Relaxed structures: Nb2WTiC4

One point defect at a time was put into Nb2WTiC4: C vacancy (next to 6 Nb); Ti-on-W antisite. The perfect cell has 32 atoms. Its lattice was held, and the atoms relaxed.

A neutral C vacancy (next to 6 Nb) in Nb2WTiC4 (R3m), 32-atom cell, relaxed in r2SCAN:
{"group": "R3m", "cell": {"a": 6.237, "c": 30.598}, "sites": [["C", "3a", 0, 0, 0.0015], ["C", "3a", 0, 0, 0.4992], ["C", "3a", 0, 0, 0.7525], ["C", "9b", 0.002, 0.501, 0.0012], ["C", "9b", 0.167, 0.334, 0.5837], ["C", "9b", 0.167, 0.334, 0.0821], ["C", "9b", 0.1674, 0.3349, 0.8312], ["Nb", "3a", 0, 0, 0.6236], ["Nb", "3a", 0, 0, 0.8755], ["Nb", "9b", 0.0058, 0.5029, 0.6271], ["Nb", "9b", 0.1694, 0.3388, 0.2065], ["Ti", "3a", 0, 0, 0.1227], ["Ti", "9b", 0.169, 0.3379, 0.4587], ["W", "3a", 0, 0, 0.3781], ["W", "9b", 0.0241, 0.512, 0.3751]]}

A neutral C vacancy (next to 6 Nb) in Nb2WTiC4 (R3m), 32-atom cell, relaxed in PBEsol:
{"group": "R3m", "cell": {"a": 6.197, "c": 30.386}, "sites": [["C", "3a", 0, 0, 0.2478], ["C", "3a", 0, 0, 0.5012], ["C", "3a", 0, 0, 0.9983], ["C", "9b", 0.0004, 0.5002, 0.7498], ["C", "9b", 0.0017, 0.5009, 0.5021], ["C", "9b", 0.1667, 0.3334, 0.5842], ["C", "9b", 0.1674, 0.3347, 0.3321], ["Nb", "3a", 0, 0, 0.1249], ["Nb", "3a", 0, 0, 0.376], ["Nb", "9b", 0.0066, 0.5033, 0.1269], ["Nb", "9b", 0.1697, 0.3394, 0.7064], ["Ti", "3a", 0, 0, 0.8763], ["Ti", "9b", 0.0035, 0.5017, 0.8749], ["W", "3a", 0, 0, 0.6231], ["W", "9b", 0.176, 0.3519, 0.9578]]}

A neutral Ti-on-W antisite in Nb2WTiC4 (R3m), 32-atom cell, relaxed in r2SCAN:
{"group": "R3m", "cell": {"a": 6.237, "c": 30.598}, "sites": [["C", "3a", 0, 0, 0.2519], ["C", "3a", 0, 0, 0.5031], ["C", "3a", 0, 0, 0.7494], ["C", "3a", 0, 0, 0.9979], ["C", "9b", 0.0021, 0.5011, 0.2492], ["C", "9b", 0.0025, 0.5012, 0.5022], ["C", "9b", 0.1669, 0.3337, 0.3312], ["C", "9b", 0.1673, 0.3347, 0.0836], ["Nb", "3a", 0, 0, 0.1255], ["Nb", "3a", 0, 0, 0.3743], ["Nb", "9b", 0.0021, 0.5011, 0.3738], ["Nb", "9b", 0.17, 0.34, 0.4597], ["Ti", "3a", 0, 0, 0.6232], ["Ti", "3a", 0, 0, 0.8766], ["Ti", "9b", 0.1673, 0.3346, 0.9573], ["W", "9b", 0.0159, 0.5079, 0.8757]]}

A neutral Ti-on-W antisite in Nb2WTiC4 (R3m), 32-atom cell, relaxed in PBEsol:
{"group": "R3m", "cell": {"a": 6.197, "c": 30.386}, "sites": [["C", "3a", 0, 0, 0.0022], ["C", "3a", 0, 0, 0.2506], ["C", "3a", 0, 0, 0.4969], ["C", "3a", 0, 0, 0.7482], ["C", "9b", 0.0003, 0.5002, 0.0023], ["C", "9b", 0.0012, 0.5006, 0.2499], ["C", "9b", 0.1675, 0.335, 0.0839], ["C", "9b", 0.1679, 0.3358, 0.831], ["Nb", "3a", 0, 0, 0.6261], ["Nb", "3a", 0, 0, 0.8743], ["Nb", "9b", 0.0061, 0.5031, 0.8738], ["Nb", "9b", 0.1676, 0.3351, 0.9595], ["Ti", "3a", 0, 0, 0.1237], ["Ti", "3a", 0, 0, 0.3764], ["Ti", "9b", 0.0008, 0.5004, 0.3761], ["W", "9b", 0.1729, 0.3457, 0.4573]]}
